Tetragonal MgGe3O4 from first principles

MgGe3O4 was modelled from MgSn3O4 (I4mm; itself made from SnO by substitution) by replacing Sn by Ge.

Method
Structure relaxed by rev-vdW-DF2 in the program VASP.

Computing times, on virtual CPUs of a shared server
Method | k-points | One run
rev-vdW-DF2 (VASP) | 9×9×9 | 2.3 min on 12 CPUs
One run is the wall time to compute the 8-atom cell from scratch, at fixed geometry with those k-points, plus any analysis of its bands, orbitals and charges, which differs between methods.

A machine-learned potential finds that this structure, once disturbed, distorts and gains at least 98 meV per atom.

Structure
data_MgGe3O4
_symmetry_space_group_name_H-M 'I4mm'
_symmetry_Int_Tables_number 107
_cell_length_a 5.199
_cell_length_b 5.199
_cell_length_c 8.595
_cell_angle_alpha 90
_cell_angle_beta 90
_cell_angle_gamma 90
loop_
_atom_site_label
_atom_site_fract_x
_atom_site_fract_y
_atom_site_fract_z
O1 0.2564 0.2564 0.2449
Mg1 0 0 0.1732
Ge1 0 0.5 0.3598
Ge2 0 0 0.6277

Mg has 4 O at 1.98 Å; Ge has 4 O at 2.05 to 2.09 Å.

Properties
Property | rev-vdW-DF2
Band gap (eV) | 1.82
Formation energy (eV/atom) | −1.527
Volume per atom (Å³) | 14.52

In rev-vdW-DF2 the gap is indirect; the valence edge is mainly O p and Ge s.